Computed properties of CuAgPO3 (Pc)

CuAgPO3 was built from Ag2BiO3 (Pc) by replacing 50% of the Ag by Cu in an ordered pattern, then replacing Bi by P.

How was it computed?
We optimised the atoms and lattice with plane-wave PBEsol in our DFT code, keeping the symmetry. We then ran G0W0@r2SCAN (VASP) on the result.

Computing times, on virtual CPUs of a shared AMD EPYC server
Method | k-points | One run
PBEsol (our DFT code) | 4×3×4 | 2.5 min on 1 CPU
r2SCAN (our DFT code) | 4×3×4 | 63 s on 2 CPUs
HSE12s+SOC (our DFT code) | 3×3×3 | 5.9 min on 12 CPUs
HSE06 (our DFT code) | 3×3×3 | 82 s on 4 CPUs
HSE06 (VASP) | 2×2×2 | not given
G0W0@r2SCAN (VASP) | 2×2×2 | not given
One run is the wall time to compute the 24-atom cell from scratch, at fixed geometry with those k-points, plus any analysis of its bands, orbitals and charges, which differs between methods. Semilocal runs correct the energies, forces and stresses of HSE12s+SOC (our DFT code) and HSE06 (our DFT code) for a coarse k-mesh, and a single run's time leaves them out.

An atom moved by 2.7 Å as the cell relaxed, so its bonds may not be those that it was built with. The cell's proportions changed by 53% as it relaxed. The G0W0@r2SCAN gap is rough, as its basis and k-mesh aren't fully converged. The formation energy's elemental references include orthorhombic P.

Where are the atoms?
The crystal is monoclinic, Pc (No. 7), with a = 5.220 Å, b = 7.463 Å, c = 10.123 Å, β = 116.2°. Its sites are O 2a (0.183, 0.556, 0.2243), 2a (0.747, 0.029, 0.6992), 2a (0.014, 0.242, 0.1694), 2a (0.290, 0.019, 0.8322), 2a (0.204, 0.354, 0.4366), 2a (0.048, 0.044, 0.5531); Ag 2a (0.796, 0.638, 0.0020), 2a (0.578, 0.510, 0.2225); Cu 2a (0.444, 0.164, 0.5490), 2a (0.680, 0.033, 0.3854); P 2a (0.027, 0.027, 0.1915), 2a (0.029, 0.413, 0.2740).

What is known of its stability?
At 0 K, PBEsol finds no imaginary vibration at the zone centre.

What does the calculation predict?
Method | Band gap (eV) | Formation energy (eV/atom) | Volume per atom (Å³) | Bulk modulus (GPa)
PBEsol | 0.78 | −1.174 | 14.74 | 34
G0W0@r2SCAN | 1.93 | n/a | n/a | n/a

In PBEsol the gap is indirect; the valence edge is mainly Cu d and O p. The hybrid HSE06 in our DFT code disagrees on the volume per atom, giving 16.27 Å³. The machine-learned potential SevenNet-0+D3(BJ) has no result, as it relaxes the crystal to another structure.